Relaxed structures: Pd3Sn

One point defect at a time was put into Pd3Sn: Sn-on-Pd antisite (site 2 of 2); Sn vacancy; H interstitial. The perfect cell has 32 atoms. Its lattice was held, and the atoms relaxed.

Pd3Sn (I4/mmm), relaxed in r2SCAN:
{"group": "I4/mmm", "cell": {"a": 4.098, "c": 7.623}, "sites": [["Pd", "2a", 0, 0, 0], ["Pd", "4d", 0, 0.5, 0.25], ["Sn", "2b", 0, 0, 0.5]]}

Pd3Sn (I4/mmm), relaxed in PBEsol:
{"group": "I4/mmm", "cell": {"a": 4.067, "c": 7.584}, "sites": [["Pd", "2a", 0, 0, 0], ["Pd", "4d", 0, 0.5, 0.25], ["Sn", "2b", 0, 0, 0.5]]}

A neutral Sn-on-Pd antisite (site 2 of 2) in Pd3Sn (I4/mmm), 32-atom cell, relaxed in r2SCAN:
{"group": "I-4m2", "cell": {"a": 8.197, "c": 15.246}, "sites": [["Pd", "2b", 0, 0, 0.5], ["Pd", "2c", 0, 0.5, 0.25], ["Pd", "2d", 0, 0.5, 0.75], ["Pd", "4e", 0, 0, 0.2547], ["Pd", "4f", 0, 0.5, 0.0033], ["Pd", "8g", 0.2465, 0.2465, 0], ["Pd", "8h", 0.2467, 0.2533, 0.25], ["Pd", "8i", 0, 0.2365, 0.1256], ["Pd", "8i", 0, 0.2494, 0.623], ["Sn", "2a", 0, 0, 0], ["Sn", "8i", 0, 0.252, 0.3762], ["Sn", "8i", 0, 0.265, 0.8669]]}

A neutral Sn-on-Pd antisite (site 2 of 2) in Pd3Sn (I4/mmm), 32-atom cell, relaxed in PBEsol:
{"group": "I-4m2", "cell": {"a": 8.134, "c": 15.167}, "sites": [["Pd", "2b", 0, 0, 0.5], ["Pd", "2c", 0, 0.5, 0.25], ["Pd", "2d", 0, 0.5, 0.75], ["Pd", "4e", 0, 0, 0.2538], ["Pd", "4f", 0, 0.5, 0.0028], ["Pd", "8g", 0.2469, 0.2469, 0], ["Pd", "8h", 0.2467, 0.2533, 0.25], ["Pd", "8i", 0, 0.2382, 0.1257], ["Pd", "8i", 0, 0.2485, 0.6232], ["Sn", "2a", 0, 0, 0], ["Sn", "8i", 0, 0.2518, 0.3762], ["Sn", "8i", 0, 0.265, 0.8672]]}

A neutral Sn vacancy in Pd3Sn (I4/mmm), 32-atom cell, relaxed in r2SCAN:
{"group": "I4/mmm", "cell": {"a": 8.197, "c": 15.246}, "sites": [["Pd", "4d", 0, 0.5, 0.25], ["Pd", "4e", 0, 0, 0.2503], ["Pd", "8h", 0.2444, 0.2444, 0], ["Pd", "16n", 0, 0.2461, 0.1247], ["Pd", "16n", 0, 0.2509, 0.3763], ["Sn", "2b", 0, 0, 0.5], ["Sn", "4c", 0, 0.5, 0], ["Sn", "8f", 0.25, 0.25, 0.25]]}

A neutral Sn vacancy in Pd3Sn (I4/mmm), 32-atom cell, relaxed in PBEsol:
{"group": "I4/mmm", "cell": {"a": 8.134, "c": 15.167}, "sites": [["Pd", "4d", 0, 0.5, 0.25], ["Pd", "4e", 0, 0, 0.2503], ["Pd", "8h", 0.2444, 0.2444, 0], ["Pd", "16n", 0, 0.2456, 0.1243], ["Pd", "16n", 0, 0.251, 0.3762], ["Sn", "2b", 0, 0, 0.5], ["Sn", "4c", 0, 0.5, 0], ["Sn", "8f", 0.25, 0.25, 0.25]]}

A neutral H interstitial in Pd3Sn (I4/mmm), 32-atom cell, relaxed in r2SCAN:
{"group": "I4mm", "cell": {"a": 8.197, "c": 15.246}, "sites": [["H", "2a", 0, 0, 0.3962], ["Pd", "2a", 0, 0, 0.5056], ["Pd", "2a", 0, 0, 0.9993], ["Pd", "4b", 0, 0.5, 0.4987], ["Pd", "8c", 0.2478, 0.2478, 0.2491], ["Pd", "8d", 0, 0.2487, 0.3752], ["Pd", "8d", 0, 0.2495, 0.8735], ["Pd", "8d", 0, 0.2518, 0.6258], ["Pd", "8d", 0, 0.2528, 0.1231], ["Sn", "2a", 0, 0, 0.2403], ["Sn", "2a", 0, 0, 0.7487], ["Sn", "4b", 0, 0.5, 0.2513], ["Sn", "8c", 0.2486, 0.2486, 0.9996]]}

A neutral H interstitial in Pd3Sn (I4/mmm), 32-atom cell, relaxed in PBEsol:
{"group": "I4mm", "cell": {"a": 8.134, "c": 15.167}, "sites": [["H", "2a", 0, 0, 0.3952], ["Pd", "2a", 0, 0, 0.506], ["Pd", "2a", 0, 0, 0.9992], ["Pd", "4b", 0, 0.5, 0.4987], ["Pd", "8c", 0.2479, 0.2479, 0.2491], ["Pd", "8d", 0, 0.2486, 0.3752], ["Pd", "8d", 0, 0.2496, 0.8736], ["Pd", "8d", 0, 0.2518, 0.6259], ["Pd", "8d", 0, 0.2527, 0.123], ["Sn", "2a", 0, 0, 0.2405], ["Sn", "2a", 0, 0, 0.7489], ["Sn", "4b", 0, 0.5, 0.2511], ["Sn", "8c", 0.2487, 0.2487, 0.9996]]}
